Computed properties of Si3Sb4 (P-43m)

This crystal was derived from Si3As4 (P-43m) by replacing As by Sb.

How was it computed?
We optimised the atoms and lattice with plane-wave r2SCAN in VASP, keeping the symmetry. For comparison we relaxed it with PBEsol (VASP), the machine-learned potential PET-OMat-S and SCAN (VASP).

Computing times, on virtual CPUs of a shared Intel Xeon server
Method | k-points | One run
r2SCAN (VASP) | 7×7×7 | 94 s on 1 CPU
PBEsol (VASP) | 7×7×7 | 23 s on 1 CPU
SCAN (VASP) | 7×7×7 | 2.5 min on 1 CPU
PET-OMat-S | n/a | under 1 s on 1 CPU
One run is the wall time to compute the 7-atom cell from scratch, at fixed geometry with those k-points, plus any analysis of its bands, orbitals and charges, which differs between methods.

The density of states is a broadened average over interpolated bands, and can be 20% or more from the value at the Fermi level itself.

Where are the atoms?
{"space_group": "P-43m (No. 215)", "abc_angstrom": [5.818, 5.818, 5.818], "angles": [90, 90, 90], "sites": [["Si", "3d", 0, 0, 0.5], ["Sb", "4e", 0.279, 0.279, 0.279]]}

What does the calculation predict?
Formation energy (eV/atom): r2SCAN gives 0.203, PBEsol gives 0.208, PET-OMat-S gives 0.211, SCAN gives 0.253
Volume per atom (Å³): r2SCAN gives 28.13, PBEsol gives 27.31, PET-OMat-S gives 28.64, SCAN gives 27.56
Bulk modulus (GPa): r2SCAN gives 47, PBEsol gives 49, PET-OMat-S gives 43
Density of states at E_F (states/eV per atom): r2SCAN gives 0.10, PBEsol gives 0.18, SCAN gives 0.12
Shear modulus (GPa): r2SCAN gives 27, PBEsol gives 24, PET-OMat-S gives 24
Debye temperature from elasticity (K): r2SCAN gives 258, PBEsol gives 241, PET-OMat-S gives 243
Highest phonon at Γ (cm⁻¹): PBEsol gives 353, PET-OMat-S gives 348

It has no band gap in r2SCAN, and the states at the Fermi level are mainly Sb p and Si p.

What is known of its stability?
At 0 K, PBEsol finds no imaginary vibration at the zone centre. In r2SCAN it is unstable against its elements.